Na5NiSC2 (P4/mmm)

This crystal was modelled from Na5NiSO2 (P4/mmm) by replacing O by C.

VASP relaxed the cell in PBEsol, with PBE PAW potentials (C, Na_pv, S, Ni), a 520 eV cutoff, Gaussian smearing of 0.1 eV.

Computing times, on virtual CPUs of a shared server
Method | k-points | One run
PBEsol (VASP) | 7×7×4 | 3.7 min on 2 CPUs
One run is the wall time to compute the 9-atom cell from scratch, at fixed geometry with those k-points, plus any analysis of its bands, orbitals and charges, which differs between methods.

A machine-learned potential finds that this structure, once disturbed, distorts and gains at least 76 meV per atom. The formation energy's elemental references include diamond-cubic C and the S8 molecule. The spins were started parallel, and another order may lie lower.

data_Na5NiSC2
_symmetry_space_group_name_H-M 'P4/mmm'
_symmetry_Int_Tables_number 123
_cell_length_a 4.866
_cell_length_b 4.866
_cell_length_c 8.146
_cell_angle_alpha 90
_cell_angle_beta 90
_cell_angle_gamma 90
loop_
_atom_site_label
_atom_site_fract_x
_atom_site_fract_y
_atom_site_fract_z
C1 0 0 0.206
Na1 0 0.5 0.2416
Na2 0 0 0.5
S1 0.5 0.5 0.5
Ni1 0 0 0

In PBEsol it is unstable against its elements.

Formation energy (eV/atom): PBEsol gives 0.410
Spin moment per atom (μB): PBEsol gives 0.11
Volume per atom (Å³): PBEsol gives 21.43

It has no band gap in PBEsol.